Co4Pd3Ni3 (P3m1)

The starting structure is that of Co (P6_3/mmc), with 3/10 of the Co replaced by Ni and 3/10 of the Co replaced by Pd in one ordered arrangement.

Method
We optimised the atoms and lattice with plane-wave PBEsol in our DFT code, keeping the symmetry. We then ran the hybrid HSE06 (our DFT code) and r2SCAN (VASP) on the result. For comparison we relaxed it with the machine-learned potential SevenNet-l3i5.

Computing times, on virtual CPUs of a shared AMD EPYC server
Method | k-points | One run
PBEsol (our DFT code) | 13×13×2 | 1.9 min on 1 CPU
r2SCAN (VASP) | 13×13×2 | not given
HSE06 (our DFT code) | 12×12×2 | 83 s on 16 CPUs
HISS (our DFT code) | 12×12×2 | 4.9 min on 16 CPUs
SevenNet-l3i5 | n/a | under 1 s on 1 CPU
PBEsol+DMFT (w2dynamics) | 14×14×2 | not given
One run is the wall time to compute the 10-atom cell from scratch, at fixed geometry with those k-points, plus any analysis of its bands, orbitals and charges, which differs between methods. DMFT's k-points and times are for primitive cells, which can have fewer atoms, and one run covers its bands and all the iterations of its loop.

HSE06 tends to make a metal's bands too wide and its moments too large, so a GGA is often nearer to measurement. The density of states is a broadened average over interpolated bands, and can be 20% or more from the value at the Fermi level itself. The spins were started parallel, and another order may lie lower.

Properties
Formation energy (eV/atom): PBEsol gives 0.088, SevenNet-l3i5 gives 0.071
Spin moment per atom (μB): PBEsol gives 0.99, HSE06 gives 1.12, r2SCAN gives 1.09
Volume per atom (Å³): PBEsol gives 11.87, SevenNet-l3i5 gives 12.49
Bulk modulus (GPa): SevenNet-l3i5 gives 195
Density of states at E_F (states/eV per atom): PBEsol gives 1.15, HSE06 gives 0.40, r2SCAN gives 1.00
Highest phonon at Γ (cm⁻¹): PBEsol gives 306, SevenNet-l3i5 gives 345

It has no band gap in PBEsol, and the states at the Fermi level are mainly Co d, Ni d and Pd d. It has none in HSE06 or HISS either. Dynamical mean-field theory (PBEsol+DMFT in w2dynamics; U = 7.3 eV and J = 0.88 eV on Co d; U = 8.5 eV and J = 0.93 eV on Ni d; U = 5.1 eV and J = 0.7 eV on Pd d) describes the paramagnet at 600 K. Such results depend on U and J. The paramagnet is a metal whose quasiparticles are damped, so its mass enhancement is rough. It has a mass enhancement of 3.0 and unscreened d moments of up to 1.4 μB.

Stability
At 0 K, PBEsol finds no imaginary vibration at the zone centre. In PBEsol it is unstable against its elements.

Structure
Trigonal, P3m1 (No. 156), with a = 2.582 Å, c = 20.570 Å
Co 1a (0, 0, 0.0629), 1a (0, 0, 0.2513), 1b (1/3, 2/3, 0.3429), 1b (1/3, 2/3, 0.7388)
Ni 1b (1/3, 2/3, 0.1563), 1b (1/3, 2/3, 0.5523), 1a (0, 0, 0.6466)
Pd 1a (0, 0, 0.4471), 1a (0, 0, 0.8423), 1b (1/3, 2/3, 0.9594)